Relaxed structures: GeSnSSe

In GeSnSSe, a fraction x of the S atoms was replaced by Te. Every composition used one cell of 8 atoms with 2 of these sites, and the atoms and the lattice relaxed.

GeSnSSe (Cm), relaxed in vdW-DF-cx (SIESTA):
{"group": "Cm", "cell": {"a": 13.934, "b": 4.018, "c": 8.424, "beta": 126.61}, "sites": [["Ge", "2a", 0.1366, 0, 0.023], ["Ge", "2a", 0.3745, 0.5, 0.5261], ["S", "2a", 0.3535, 0, 0.2187], ["S", "2a", 0.3536, 0, 0.6995], ["Se", "2a", 0.1349, 0.5, 0.7556], ["Se", "2a", 0.1458, 0.5, 0.2447], ["Sn", "2a", 0.1177, 0, 0.5055], ["Sn", "2a", 0.3833, 0.5, 0.0268]]}

Ge2Sn2TeSSe2 (Cm), relaxed in vdW-DF-cx (SIESTA):
{"group": "Cm", "cell": {"a": 14.194, "b": 4.134, "c": 8.498, "beta": 125.4}, "sites": [["Ge", "2a", 0.1356, 0, 0.4827], ["Ge", "2a", 0.3699, 0.5, 0.9741], ["S", "2a", 0.1488, 0.5, 0.3025], ["Se", "2a", 0.3567, 0, 0.7495], ["Se", "2a", 0.3589, 0, 0.2304], ["Sn", "2a", 0.1199, 0, 0.0157], ["Sn", "2a", 0.3794, 0.5, 0.4839], ["Te", "2a", 0.1307, 0.5, 0.7611]]}

GeSnTeSe (Cm), relaxed in PBEsol (our DFT code):
{"group": "Cm", "cell": {"a": 14.232, "b": 4.17, "c": 8.813, "beta": 126.2}, "sites": [["Ge", "2a", 0.1391, 0, 0.516], ["Ge", "2a", 0.3734, 0.5, 0.9597], ["Se", "2a", 0.3566, 0, 0.755], ["Se", "2a", 0.3569, 0, 0.2318], ["Sn", "2a", 0.1214, 0, 0.0004], ["Sn", "2a", 0.3866, 0.5, 0.4694], ["Te", "2a", 0.1318, 0.5, 0.2952], ["Te", "2a", 0.1342, 0.5, 0.7726]]}

GeSnTeSe (Cm), relaxed in vdW-DF-cx (SIESTA):
{"group": "Cm", "cell": {"a": 14.414, "b": 4.224, "c": 8.915, "beta": 126.15}, "sites": [["Ge", "2a", 0.1377, 0, 0.5139], ["Ge", "2a", 0.3741, 0.5, 0.9637], ["Se", "2a", 0.3572, 0, 0.7534], ["Se", "2a", 0.358, 0, 0.2314], ["Sn", "2a", 0.1214, 0, 0.0004], ["Sn", "2a", 0.3862, 0.5, 0.4715], ["Te", "2a", 0.1313, 0.5, 0.2932], ["Te", "2a", 0.1341, 0.5, 0.7726]]}
